Relaxed structures: Ca3LaSi8

The amount of Al in Ca3LaSi8 was varied, by putting it in place of one Si atom (site 1 of 4) in cells of 24 and 12 atoms. In each cell the atoms and the lattice relaxed.

Ca3LaSi8 (P-4m2), relaxed in PBE (VASP):
{"group": "P-4m2", "cell": {"a": 4.348, "c": 13.449}, "sites": [["Ca", "1d", 0, 0, 0.5], ["Ca", "2g", 0, 0.5, 0.7472], ["La", "1b", 0.5, 0.5, 0], ["Si", "2e", 0, 0, 0.0863], ["Si", "2f", 0.5, 0.5, 0.414], ["Si", "2g", 0, 0.5, 0.1661], ["Si", "2g", 0, 0.5, 0.338]]}

Ca3LaSi8 (P-4m2), relaxed in rSCAN (VASP):
{"group": "P-4m2", "cell": {"a": 4.33, "c": 13.395}, "sites": [["Ca", "1d", 0, 0, 0.5], ["Ca", "2g", 0, 0.5, 0.7468], ["La", "1b", 0.5, 0.5, 0], ["Si", "2e", 0, 0, 0.0861], ["Si", "2f", 0.5, 0.5, 0.4144], ["Si", "2g", 0, 0.5, 0.1663], ["Si", "2g", 0, 0.5, 0.3376]]}

Ca3LaSi8 (P-4m2), relaxed in revPBE (SIESTA):
{"group": "P-4m2", "cell": {"a": 4.385, "c": 13.522}, "sites": [["Ca", "1d", 0, 0, 0.5], ["Ca", "2g", 0, 0.5, 0.7475], ["La", "1b", 0.5, 0.5, 0], ["Si", "2e", 0, 0, 0.0866], ["Si", "2f", 0.5, 0.5, 0.4138], ["Si", "2g", 0, 0.5, 0.1659], ["Si", "2g", 0, 0.5, 0.3383]]}

Al substituting for Si (site 1 of 4) in Ca3LaSi8 (P-4m2), 6.25% Al, relaxed in PBE (VASP):
24
Lattice="-4.3271 0 -4.3246 4.3271 0 -4.3246 0 -13.6258 4.3246" pbc="T T T"
Si 0 -4.611 -6.499
Si 0 -2.297 -6.478
Si 0 -12.469 -4.325
Ca 0 -6.797 -4.325
Ca -2.158 -3.46 -4.325
Ca 2.158 -3.46 -4.325
Si 0 -1.219 -4.325
Ca 0 -10.133 -2.184
Si -2.164 -7.962 -2.162
Si 2.164 -7.962 -2.162
Si -2.164 -5.653 -2.162
Si 2.164 -5.653 -2.162
Si 0 -4.611 -2.15
Si 0 -2.297 -2.171
La -2.164 -0.031 -2.162
La 2.164 -0.031 -2.162
Al 0 -12.447 0
Si -2.18 -11.323 0
Si 2.18 -11.323 0
Si -2.172 -9.005 0
Si 2.172 -9.005 0
Ca 0 -6.815 0
Si 0 -1.186 0
Ca 0 -10.133 2.184

Al substituting for Si (site 1 of 4) in Ca3LaSi8 (P-4m2), 6.25% Al, relaxed in revPBE (SIESTA):
24
Lattice="-4.3584 0 -4.3622 4.3584 0 -4.3622 0 -13.7043 4.3622" pbc="T T T"
Si 0 -4.635 -6.557
Si 0 -2.304 -6.536
Si 0 -12.539 -4.362
Ca 0 -6.835 -4.362
Ca -2.172 -3.473 -4.362
Ca 2.172 -3.473 -4.362
Si 0 -1.228 -4.362
Ca 0 -10.202 -2.202
Si -2.179 -8.011 -2.181
Si 2.179 -8.011 -2.181
Si -2.179 -5.684 -2.181
Si 2.179 -5.684 -2.181
Si 0 -4.635 -2.168
Si 0 -2.304 -2.189
La -2.179 -0.027 -2.181
La 2.179 -0.027 -2.181
Al 0 -12.521 0
Si -2.192 -11.393 0
Si 2.192 -11.393 0
Si -2.191 -9.059 0
Si 2.191 -9.059 0
Ca 0 -6.853 0
Si 0 -1.195 0
Ca 0 -10.202 2.202

Al substituting for Si (site 1 of 4) in Ca3LaSi8 (P-4m2), 12.5% Al, relaxed in PBE (VASP):
12
Lattice="4.3205 0 0 0 0 4.3139 0 -13.7468 0" pbc="T T T"
Al 0 -12.575 0
Si 2.16 -11.394 0
Si 2.16 -9.07 0
Ca 0 -6.853 0
Ca 2.16 -3.5 0
Si 0 -1.243 0
Ca 0 -10.188 2.157
Si 2.16 -8.015 2.157
Si 2.16 -5.705 2.157
Si 0 -4.651 2.157
Si 0 -2.338 2.157
La 2.16 -0.075 2.157

Al substituting for Si (site 1 of 4) in Ca3LaSi8 (P-4m2), 12.5% Al, relaxed in rSCAN (VASP):
12
Lattice="4.309 0 0 0 0 4.2784 0 -13.7109 0" pbc="T T T"
Al 0 -12.539 0
Si 2.154 -11.364 0
Si 2.154 -9.058 0
Ca 0 -6.836 0
Ca 2.154 -3.492 0
Si 0 -1.231 0
Ca 0 -10.156 2.139
Si 2.154 -7.982 2.139
Si 2.154 -5.692 2.139
Si 0 -4.637 2.139
Si 0 -2.344 2.139
La 2.154 -0.079 2.139

Al substituting for Si (site 1 of 4) in Ca3LaSi8 (P-4m2), 12.5% Al, relaxed in revPBE (SIESTA):
12
Lattice="4.3509 0 0 0 0 4.3679 0 -13.8057 0" pbc="T T T"
Al 0 -12.629 0
Si 2.175 -11.438 0
Si 2.175 -9.095 0
Ca 0 -6.882 0
Ca 2.175 -3.516 0
Si 0 -1.253 0
Ca 0 -10.238 2.184
Si 2.175 -8.06 2.184
Si 2.175 -5.73 2.184
Si 0 -4.678 2.184
Si 0 -2.346 2.184
La 2.175 -0.067 2.184
